Relaxed structures: InAlPAs

One point defect at a time was put into InAlPAs: P vacancy (site 1 of 3); Al interstitial. The perfect cell has 24 atoms. Its lattice was held, and the atoms relaxed.

A neutral P vacancy (site 1 of 3) in InAlPAs (Pm), 24-atom cell, spin-polarized, relaxed in r2SCAN (VASP):
23
Lattice="-8.1709 0 0 -4.0854 7.0846 -0.0012 4.0854 -0.0159 -10.0236" pbc="T T T"
In 0 1.62 -9.654
In -4.085 2.413 -9.222
Al -6.374 5.826 -9.163
Al -1.797 5.826 -9.163
As 0 2.259 -6.924
P -6.15 5.925 -6.831
P -2.021 5.925 -6.831
As -4.085 2.321 -6.624
In -8.171 4.686 -5.898
In -4.085 4.783 -5.908
In -6.183 1.136 -5.714
In -1.988 1.136 -5.714
As -4.085 4.815 -3.271
As -8.171 4.89 -3.195
P -6.158 1.258 -3.124
P -2.013 1.258 -3.124
Al -6.147 3.619 -2.49
Al -2.024 3.619 -2.49
Al 0 0.078 -2.416
Al -4.085 0.221 -2.34
As -6.005 3.59 -0.056
As -2.166 3.59 -0.056
P -4.085 7.075 -0.036

A neutral P vacancy (site 1 of 3) in InAlPAs (Pm), 24-atom cell, spin-polarized, relaxed in PBEsol (GPAW):
23
Lattice="-8.1582 0 0 -4.0791 7.0667 0.0002 4.0791 -0.0178 -9.9924" pbc="T T T"
In 0 1.6 -9.604
In -4.079 2.41 -9.196
Al -6.347 5.816 -9.143
Al -1.811 5.816 -9.143
As 0 2.26 -6.909
P -6.133 5.922 -6.805
P -2.025 5.922 -6.805
As -4.079 2.311 -6.604
In -8.158 4.686 -5.897
In -4.079 4.769 -5.893
In -6.176 1.141 -5.687
In -1.982 1.141 -5.687
As -4.079 4.796 -3.268
As -8.158 4.885 -3.197
P -6.142 1.246 -3.112
P -2.016 1.246 -3.112
Al -6.142 3.603 -2.491
Al -2.016 3.603 -2.491
Al 0 0.078 -2.421
Al -4.079 0.205 -2.288
P 0 0.001 -0.038
As -5.981 3.563 -0.048
As -2.178 3.563 -0.048

A neutral Al interstitial in InAlPAs (Pm), 24-atom cell, relaxed in r2SCAN (VASP):
25
Lattice="-8.1709 0 0 -4.0854 7.0846 -0.0012 4.0854 -0.0159 -10.0236" pbc="T T T"
P -4.085 7.041 -9.977
In -4.085 2.386 -9.318
Al -6.127 6.039 -9.252
Al -2.044 6.039 -9.252
In 0 2.388 -9.217
P -6.122 5.985 -6.881
P -2.049 5.985 -6.881
As -4.085 2.446 -6.706
As 0 2.371 -6.524
In -8.171 4.92 -5.902
In -4.085 4.883 -5.897
In -6.012 1.11 -5.681
In -2.159 1.11 -5.681
Al 0 2.429 -3.923
As -4.085 4.864 -3.284
As -8.171 4.954 -3.226
P -6.089 1.238 -3.067
P -2.082 1.238 -3.067
Al -6.089 3.648 -2.503
Al -2.082 3.648 -2.503
Al 0 0.091 -2.373
Al -4.085 0.174 -2.285
As -10.224 3.764 -0.087
As -6.118 3.764 -0.087
P -4.085 7.053 -0.017

A neutral Al interstitial in InAlPAs (Pm), 24-atom cell, relaxed in PBEsol (GPAW):
25
Lattice="-8.1582 0 0 -4.0791 7.0667 0.0002 4.0791 -0.0178 -9.9924" pbc="T T T"
P -4.079 7.019 -9.935
In -4.079 2.371 -9.295
In 0 2.376 -9.203
Al -6.121 6.024 -9.213
Al -2.037 6.024 -9.213
P -6.114 5.969 -6.844
P -2.044 5.969 -6.844
As -4.079 2.444 -6.691
As 0 2.361 -6.517
In -8.158 4.905 -5.876
In -4.079 4.874 -5.882
In -5.996 1.107 -5.662
In -2.162 1.107 -5.662
Al 0 2.426 -3.925
As -4.079 4.849 -3.283
As -8.158 4.941 -3.213
P -6.093 1.238 -3.067
P -2.066 1.238 -3.067
Al -6.076 3.638 -2.495
Al -2.082 3.638 -2.495
Al 0 0.082 -2.367
Al -4.079 0.19 -2.28
As -10.207 3.748 -0.074
As -6.109 3.748 -0.074
P -4.079 7.034 -0.011
